Relaxed structures: Cr2WMoN4

In Cr2WMoN4, every Mo atom was replaced by Al, V or Hf. Each began in the structure of Cr2WMoN4, and the atoms and the lattice relaxed within its symmetry.

Cr2WVN4 (P3m1), relaxed in PBEsol (Quantum ESPRESSO):
{"group": "P3m1", "cell": {"a": 2.747, "c": 21.071}, "sites": [["Cr", "1a", 0, 0, 0.1294], ["Cr", "1a", 0, 0, 0.373], ["Cr", "1a", 0, 0, 0.4916], ["Cr", "1a", 0, 0, 0.7486], ["N", "1b", "1/3", "2/3", 0.0692], ["N", "1b", "1/3", "2/3", 0.189], ["N", "1b", "1/3", "2/3", 0.5552], ["N", "1b", "1/3", "2/3", 0.6869], ["N", "1c", "2/3", "1/3", 0.3136], ["N", "1c", "2/3", "1/3", 0.4332], ["N", "1c", "2/3", "1/3", 0.8107], ["N", "1c", "2/3", "1/3", 0.943], ["V", "1a", 0, 0, 0.008], ["V", "1a", 0, 0, 0.2511], ["W", "1a", 0, 0, 0.6206], ["W", "1a", 0, 0, 0.8769]]}

Cr2WHfN4 (P3m1), held on the lattice of Cr2WMoN4, relaxed in PBEsol (Quantum ESPRESSO) (doubtful):
{"group": "P3m1", "cell": {"a": 2.771, "c": 21.526}, "sites": [["Cr", "1a", 0, 0, 0.1292], ["Cr", "1a", 0, 0, 0.3845], ["Cr", "1a", 0, 0, 0.4976], ["Cr", "1a", 0, 0, 0.743], ["Hf", "1a", 0, 0, 0.0014], ["Hf", "1a", 0, 0, 0.257], ["N", "1b", "1/3", "2/3", 0.0741], ["N", "1b", "1/3", "2/3", 0.1842], ["N", "1b", "1/3", "2/3", 0.5583], ["N", "1b", "1/3", "2/3", 0.6843], ["N", "1c", "2/3", "1/3", 0.3296], ["N", "1c", "2/3", "1/3", 0.4427], ["N", "1c", "2/3", "1/3", 0.8014], ["N", "1c", "2/3", "1/3", 0.927], ["W", "1a", 0, 0, 0.6209], ["W", "1a", 0, 0, 0.8648]]}
